Crystal record: Au4As5P (Cm)

This crystal was built from Au2P3 (C2/m) by replacing 83.3% of the P by As in an ordered pattern.

We optimised the atoms and lattice with plane-wave r2SCAN in VASP, keeping the symmetry. We then ran the hybrid HSE06 (VASP) on the result. For comparison we relaxed it with PBEsol (Quantum ESPRESSO) and the machine-learned potential PET-OMat-S.

Computing times, on virtual CPUs of a shared Intel Xeon server
Method | k-points | One run
r2SCAN (VASP) | 5×5×6 | not given
r2SCAN (GPAW) | 5×5×6 | 7.3 min on 8 CPUs
PBEsol (Quantum ESPRESSO) | 5×5×6 | not given
SCAN (VASP) | 5×5×6 | not given
HSE06 (VASP) | 3×3×4 | not given
PET-OMat-S | n/a | under 1 s on 1 CPU
One run is the wall time to compute the 10-atom cell from scratch, at fixed geometry with those k-points, plus any analysis of its bands, orbitals and charges, which differs between methods.

The formation energy's elemental references include orthorhombic P.

Band gap (eV): r2SCAN gives 0.10, HSE06 gives 0.37, PBEsol gives 0.00
Formation energy (eV/atom): r2SCAN gives −0.047, PBEsol gives 0.046, PET-OMat-S gives −0.015
Volume per atom (Å³): r2SCAN gives 22.11, PBEsol gives 21.39, PET-OMat-S gives 22.65
Bulk modulus (GPa): PET-OMat-S gives 64

At 0 K, PET-OMat-S finds no imaginary vibration in a supercell of 80 atoms. Its r2SCAN energy of mixing from Au2P3 and Au2As3 in the C2/m structure is +33 meV/atom.

The crystal is monoclinic, Cm (No. 8), with a = 6.138 Å, b = 15.312 Å, c = 4.985 Å, β = 109.3°. Its sites are As 2a (0.700, 0, 0.512), 4b (0.314, 0.1210, 0.807), 4b (0.184, 0.3747, 0.189); P 2a (0.313, 0, 0.518); Au 4b (0.500, 0.3916, 0.000), 4b (0.246, 0.2462, 0.490).